Relaxed structures: GeSiO4

Hydrostatic pressure was applied to GeSiO4. The atoms and the lattice relaxed at each pressure.

GeSiO4 (Cmmm), relaxed in rVV10 (Quantum ESPRESSO):
{"group": "Cmmm", "cell": {"a": 6.141, "b": 6.214, "c": 2.821}, "sites": [["Ge", "2c", 0, 0.5, 0.5], ["O", "4g", 0.2032, 0.5, 0], ["O", "4j", 0, 0.185, 0.5], ["Si", "2a", 0, 0, 0]]}

GeSiO4 (Cmmm), at 3 GPa, relaxed in r2SCAN (VASP):
{"group": "Cmmm", "cell": {"a": 6.023, "b": 6.085, "c": 2.77}, "sites": [["Ge", "2c", 0, 0.5, 0.5], ["O", "4g", 0.2038, 0.5, 0], ["O", "4j", 0, 0.1866, 0.5], ["Si", "2a", 0, 0, 0]]}

GeSiO4 (Cmmm), at 3 GPa, relaxed in PBEsol (GPAW):
{"group": "Cmmm", "cell": {"a": 6.058, "b": 6.112, "c": 2.789}, "sites": [["Ge", "2c", 0, 0.5, 0.5], ["O", "4g", 0.2036, 0.5, 0], ["O", "4j", 0, 0.1865, 0.5], ["Si", "2a", 0, 0, 0]]}

GeSiO4 (Cmmm), at 6 GPa, relaxed in r2SCAN (VASP):
{"group": "Cmmm", "cell": {"a": 6.0, "b": 6.06, "c": 2.764}, "sites": [["Ge", "2c", 0, 0.5, 0.5], ["O", "4g", 0.2041, 0.5, 0], ["O", "4j", 0, 0.1869, 0.5], ["Si", "2a", 0, 0, 0]]}

GeSiO4 (Cmmm), at 6 GPa, relaxed in PBEsol (GPAW):
{"group": "Cmmm", "cell": {"a": 6.034, "b": 6.086, "c": 2.783}, "sites": [["Ge", "2c", 0, 0.5, 0.5], ["O", "4g", 0.2039, 0.5, 0], ["O", "4j", 0, 0.1869, 0.5], ["Si", "2a", 0, 0, 0]]}

GeSiO4 (Cmmm), at 9 GPa, relaxed in r2SCAN (VASP):
{"group": "Cmmm", "cell": {"a": 5.978, "b": 6.037, "c": 2.759}, "sites": [["Ge", "2c", 0, 0.5, 0.5], ["O", "4g", 0.2044, 0.5, 0], ["O", "4j", 0, 0.1872, 0.5], ["Si", "2a", 0, 0, 0]]}

GeSiO4 (Cmmm), at 9 GPa, relaxed in PBEsol (GPAW):
{"group": "Cmmm", "cell": {"a": 6.011, "b": 6.061, "c": 2.777}, "sites": [["Ge", "2c", 0, 0.5, 0.5], ["O", "4g", 0.2042, 0.5, 0], ["O", "4j", 0, 0.1872, 0.5], ["Si", "2a", 0, 0, 0]]}

GeSiO4 (Cmmm), at 9 GPa, relaxed in rVV10 (Quantum ESPRESSO):
{"group": "Cmmm", "cell": {"a": 6.057, "b": 6.121, "c": 2.802}, "sites": [["Ge", "2c", 0, 0.5, 0.5], ["O", "4g", 0.2044, 0.5, 0], ["O", "4j", 0, 0.1864, 0.5], ["Si", "2a", 0, 0, 0]]}
